Relaxed structures: PdAl

Films of PdAl with (110) faces were cut to different thicknesses. Each has the bulk's composition, and bare surfaces. The in-plane lattice was held at the bulk's, and all atoms relaxed.

The (110) surface of PdAl (P213), 3.4 Å film, relaxed in r2SCAN:
8
Lattice="4.8645 0 0 0 6.8795 0 0 0 16.0088" pbc="T T F"
Al 2.899 6.653 6.529
Pd 0.499 6.135 7.116
Al 1.95 3.991 7.59
Pd 1.949 1.609 7.956
Pd 4.381 3.55 8.053
Al 4.382 1.169 8.419
Pd 2.931 5.905 8.892
Al 0.467 5.386 9.48

The (110) surface of PdAl (P213), 3.4 Å film, relaxed in PBEsol:
8
Lattice="4.8505 0 0 0 6.8596 0 0 0 16.0088" pbc="T T F"
Al 2.896 6.643 6.521
Pd 0.5 6.117 7.133
Al 1.942 3.974 7.558
Pd 1.938 1.598 7.969
Pd 4.364 3.547 8.04
Al 4.367 1.171 8.45
Pd 2.925 5.887 8.876
Al 0.471 5.361 9.488

The (110) surface of PdAl (P213), 6.9 Å film, relaxed in r2SCAN:
16
Lattice="4.8645 0 0 0 6.8795 0 0 0 19.4387" pbc="T T F"
Al 2.96 6.684 6.654
Pd 0.522 6.187 7.232
Al 1.887 4.046 7.269
Pd 4.323 3.513 7.811
Pd 1.945 1.665 8.09
Al 4.401 1.122 8.773
Pd 2.949 5.842 8.985
Al 0.47 5.215 9.558
Al 2.902 3.385 9.881
Pd 0.517 2.757 10.453
Al 1.969 0.598 10.666
Pd 4.377 0.054 11.349
Pd 1.891 5.086 11.628
Pd 2.955 2.412 12.206
Al 4.32 4.553 12.17
Al 0.528 1.915 12.784

The (110) surface of PdAl (P213), 6.9 Å film, relaxed in PBEsol:
16
Lattice="4.8505 0 0 0 6.8596 0 0 0 19.4387" pbc="T T F"
Al 2.951 6.675 6.65
Al 1.885 4.025 7.248
Pd 0.523 6.163 7.243
Pd 4.311 3.508 7.824
Pd 1.938 1.658 8.1
Al 4.391 1.121 8.77
Pd 2.938 5.83 8.982
Al 0.464 5.196 9.558
Al 2.889 3.379 9.881
Pd 0.513 2.745 10.457
Al 1.965 0.593 10.669
Pd 4.364 0.057 11.339
Pd 1.886 5.066 11.615
Pd 2.949 2.412 12.196
Al 4.31 4.549 12.191
Al 0.526 1.9 12.789

The (110) surface of PdAl (P213), 10.3 Å film, relaxed in r2SCAN:
24
Lattice="4.8645 0 0 0 6.8795 0 0 0 22.8686" pbc="T T F"
Al 2.94 6.752 6.654
Pd 0.506 6.181 7.204
Al 1.912 4.062 7.28
Pd 4.34 3.49 7.846
Pd 1.922 1.7 8.116
Al 4.403 1.121 8.766
Pd 2.94 5.838 8.977
Al 0.461 5.159 9.533
Al 2.911 3.378 9.909
Al 1.963 0.648 10.59
Pd 0.509 2.74 10.586
Pd 4.382 0.036 11.242
Pd 1.949 5.124 11.626
Pd 2.941 2.419 12.283
Al 4.395 4.511 12.279
Al 0.479 1.782 12.959
Al 2.894 0.001 13.335
Pd 0.507 6.201 13.892
Al 1.97 4.039 14.103
Pd 4.354 3.46 14.753
Pd 1.907 1.669 15.022
Al 4.344 1.097 15.588
Pd 2.939 5.858 15.665
Al 0.508 5.287 16.214

The (110) surface of PdAl (P213), 10.3 Å film, relaxed in PBEsol:
24
Lattice="4.8505 0 0 0 6.8596 0 0 0 22.8686" pbc="T T F"
Al 2.935 6.74 6.658
Pd 0.511 6.16 7.228
Al 1.908 4.042 7.261
Pd 4.326 3.489 7.862
Pd 1.917 1.696 8.128
Al 4.392 1.125 8.771
Pd 2.932 5.827 8.982
Al 0.46 5.142 9.54
Al 2.897 3.375 9.916
Al 1.956 0.646 10.587
Pd 0.505 2.731 10.59
Pd 4.365 0.033 11.245
Pd 1.94 5.112 11.624
Pd 2.931 2.414 12.278
Al 4.381 4.498 12.281
Al 0.472 1.77 12.953
Al 2.886 0.003 13.329
Pd 0.506 6.178 13.887
Al 1.966 4.02 14.097
Pd 4.342 3.449 14.74
Pd 1.901 1.656 15.006
Al 4.333 1.103 15.608
Pd 2.936 5.844 15.641
Al 0.51 5.264 16.21

The (110) surface of PdAl (P213), 13.7 Å film, relaxed in r2SCAN:
32
Lattice="4.8645 0 0 0 6.8795 0 0 0 26.2986" pbc="T T F"
Al 2.95 6.788 6.652
Pd 0.511 6.195 7.205
Al 1.907 4.065 7.27
Pd 4.337 3.493 7.847
Pd 1.92 1.713 8.109
Al 4.402 1.129 8.786
Pd 2.937 5.846 8.96
Al 0.457 5.16 9.526
Al 2.896 3.396 9.911
Al 1.967 0.666 10.571
Pd 0.5 2.746 10.586
Pd 4.377 0.025 11.257
Pd 1.938 5.155 11.618
Pd 2.941 2.421 12.285
Al 4.399 4.529 12.284
Al 0.477 1.72 12.945
Al 2.909 0 13.353
Al 1.967 4.07 14.015
Pd 0.508 6.178 14.013
Pd 4.371 3.444 14.68
Pd 1.944 1.695 15.042
Al 4.399 1.054 15.727
Pd 2.932 5.853 15.713
Al 0.464 5.204 16.388
Al 2.89 3.44 16.773
Pd 0.505 2.753 17.338
Al 1.97 0.591 17.513
Pd 4.352 0.007 18.19
Pd 1.905 5.106 18.451
Al 4.34 4.535 19.029
Pd 2.943 2.405 19.094
Al 0.518 1.812 19.647

The (110) surface of PdAl (P213), 13.7 Å film, relaxed in PBEsol:
32
Lattice="4.8505 0 0 0 6.8596 0 0 0 26.2986" pbc="T T F"
Al 2.943 6.765 6.66
Pd 0.514 6.171 7.231
Al 1.904 4.044 7.26
Pd 4.324 3.49 7.867
Pd 1.916 1.705 8.125
Al 4.392 1.131 8.791
Pd 2.93 5.834 8.973
Al 0.457 5.144 9.538
Al 2.884 3.391 9.921
Al 1.959 0.662 10.576
Pd 0.498 2.737 10.594
Pd 4.359 0.025 11.264
Pd 1.931 5.142 11.621
Pd 2.932 2.416 12.288
Al 4.386 4.517 12.287
Al 0.472 1.714 12.944
Al 2.898 0.001 13.355
Al 1.961 4.057 14.011
Pd 0.506 6.159 14.011
Pd 4.356 3.433 14.677
Pd 1.934 1.69 15.034
Al 4.385 1.053 15.722
Pd 2.923 5.838 15.705
Al 0.459 5.184 16.377
Al 2.883 3.43 16.761
Pd 0.505 2.741 17.326
Al 1.967 0.584 17.507
Pd 4.341 0.01 18.174
Pd 1.899 5.084 18.432
Al 4.329 4.531 19.038
Pd 2.939 2.404 19.068
Al 0.518 1.809 19.638
